Crystal record: Mg2RhAlIn2 (C2/m)

This crystal was modelled from Mg2RhAl3 (R-3m) by replacing 66.7% of the Al by In in an ordered pattern.

How was it computed?
We optimised the atoms and lattice with plane-wave r2SCAN, keeping the symmetry. For comparison we relaxed it with the hybrid HSE06, PBEsol and the machine-learned potential PET-MAD-S 1.6.

Computing times, on virtual CPUs of a shared Intel Xeon server
Method | k-points | One run
r2SCAN | 10×10×10 | 2.4 min on 2 CPUs
PBEsol | 10×10×10 | 2.1 min on 1 CPU
HSE06 | 8×8×8 | 75 s on 8 CPUs
PET-MAD-S 1.6 | n/a | under 1 s on 1 CPU
One run is the wall time to compute the 6-atom cell from scratch, at fixed geometry with those k-points, plus any analysis of its bands, orbitals and charges, which differs between methods.

A machine-learned potential finds that this structure, once disturbed, distorts and gains at least 78 meV per atom. HSE06 tends to make a metal's bands too wide and its moments too large, so a GGA is often nearer to measurement. The density of states is a broadened average over interpolated bands, and can be 20% or more from the value at the Fermi level itself.

What does the calculation predict?
Formation energy (eV/atom): r2SCAN gives −0.256, HSE06 gives −0.305, PBEsol gives −0.220, PET-MAD-S 1.6 gives −0.273
Volume per atom (Å³): r2SCAN gives 19.52, HSE06 gives 19.59, PBEsol gives 19.33, PET-MAD-S 1.6 gives 19.42
Bulk modulus (GPa): PBEsol gives 80, PET-MAD-S 1.6 gives 84
Density of states within 0.4 eV of E_F (states/eV per atom): r2SCAN gives 0.34, HSE06 gives 0.30, PBEsol gives 0.37
Shear modulus (GPa): PBEsol gives 33, PET-MAD-S 1.6 gives 41
Debye temperature from elasticity (K): PBEsol gives 294, PET-MAD-S 1.6 gives 330

It has no band gap in r2SCAN. It has none in HSE06 either.

What is known of its stability?
At 0 K, r2SCAN finds it unstable, with imaginary vibration at the zone centre (down to 63i cm⁻¹).

Where are the atoms?
The crystal is monoclinic (C2/m). Its primitive cell in extended XYZ format, in Å:
6
Lattice="2.9386 1.5737 4.2837 -2.9386 1.5737 4.2837 0 -3.0874 4.2616" pbc="T T T"
Mg 0 -0.081 4.757
Mg 0 0.141 8.073
Al 0 -1.544 2.131
In 1.469 0.787 2.142
In -1.469 0.787 2.142
Rh 0 0 0